Relaxed structures: In4NAs3

In In4NAs3, every In atom was replaced by Al or Ga. Each began in the structure of In4NAs3, and the atoms and the lattice relaxed within its symmetry.

In4NAs3 (Amm2), relaxed in PBEsol+D3(BJ) (GPAW):
{"group": "Amm2", "cell": {"a": 4.034, "b": 8.17, "c": 11.525}, "sites": [["As", "2b", 0.5, 0, 0.1281], ["As", "4d", 0, 0.2397, 0.3744], ["In", "2a", 0, 0, 0.5299], ["In", "2a", 0, 0, 0.9936], ["In", "4e", 0.5, 0.2205, 0.7364], ["N", "2b", 0.5, 0, 0.6268]]}

In4NAs3 (Amm2), relaxed in r2SCAN+SOC (our DFT code):
{"group": "Amm2", "cell": {"a": 4.105, "b": 8.279, "c": 11.674}, "sites": [["As", "2b", 0.5, 0, 0.1286], ["As", "4d", 0, 0.2445, 0.3741], ["In", "2a", 0, 0, 0.526], ["In", "2a", 0, 0, 0.9969], ["In", "4e", 0.5, 0.2204, 0.7368], ["N", "2b", 0.5, 0, 0.6267]]}

In4NAs3 (Amm2), relaxed in mBEEF (VASP):
{"group": "Amm2", "cell": {"a": 4.138, "b": 8.276, "c": 11.704}, "sites": [["As", "2b", 0.5, 0, 0.125], ["As", "4d", 0, 0.2433, 0.3738], ["In", "2a", 0, 0, 0.5277], ["In", "2a", 0, 0, 0.9947], ["In", "4e", 0.5, 0.2235, 0.738], ["N", "2b", 0.5, 0, 0.629]]}

In4NAs3 (Amm2), relaxed in HISS (our DFT code):
{"group": "Amm2", "cell": {"a": 4.08, "b": 8.214, "c": 11.561}, "sites": [["As", "2b", 0.5, 0, 0.1292], ["As", "4d", 0, 0.2463, 0.3741], ["In", "2a", 0, 0, 0.5238], ["In", "2a", 0, 0, 0.9987], ["In", "4e", 0.5, 0.2204, 0.7368], ["N", "2b", 0.5, 0, 0.6265]]}

Al4NAs3 (Amm2), relaxed in HSE06 (our DFT code):
{"group": "Amm2", "cell": {"a": 3.784, "b": 7.605, "c": 10.652}, "sites": [["Al", "2a", 0, 0, 0.5269], ["Al", "2a", 0, 0, 0.9996], ["Al", "4e", 0.5, 0.2126, 0.7338], ["As", "2b", 0.5, 0, 0.1314], ["As", "4d", 0, 0.2466, 0.373], ["N", "2b", 0.5, 0, 0.6283]]}

Ga4NAs3 (Amm2), relaxed in PBEsol+D3(BJ) (GPAW):
{"group": "Amm2", "cell": {"a": 3.779, "b": 7.631, "c": 10.725}, "sites": [["As", "2b", 0.5, 0, 0.1292], ["As", "4d", 0, 0.2444, 0.3741], ["Ga", "2a", 0, 0, 0.528], ["Ga", "2a", 0, 0, 0.9967], ["Ga", "4e", 0.5, 0.2177, 0.7359], ["N", "2b", 0.5, 0, 0.6262]]}

Ga4NAs3 (Amm2), relaxed in r2SCAN+SOC (our DFT code):
{"group": "Amm2", "cell": {"a": 3.813, "b": 7.642, "c": 10.769}, "sites": [["As", "2b", 0.5, 0, 0.1284], ["As", "4d", 0, 0.2488, 0.3737], ["Ga", "2a", 0, 0, 0.5244], ["Ga", "2a", 0, 0, 0.9992], ["Ga", "4e", 0.5, 0.2176, 0.7362], ["N", "2b", 0.5, 0, 0.6282]]}

Ga4NAs3 (Amm2), relaxed in mBEEF (VASP):
{"group": "Amm2", "cell": {"a": 3.841, "b": 7.645, "c": 10.814}, "sites": [["As", "2b", 0.5, 0, 0.1244], ["As", "4d", 0, 0.2469, 0.3737], ["Ga", "2a", 0, 0, 0.5273], ["Ga", "2a", 0, 0, 0.9962], ["Ga", "4e", 0.5, 0.221, 0.7369], ["N", "2b", 0.5, 0, 0.631]]}

Ga4NAs3 (Amm2), relaxed in HISS (our DFT code):
{"group": "Amm2", "cell": {"a": 3.791, "b": 7.597, "c": 10.697}, "sites": [["As", "2b", 0.5, 0, 0.129], ["As", "4d", 0, 0.2499, 0.3738], ["Ga", "2a", 0, 0, 0.0004], ["Ga", "2a", 0, 0, 0.5227], ["Ga", "4e", 0.5, 0.2174, 0.7362], ["N", "2b", 0.5, 0, 0.6279]]}
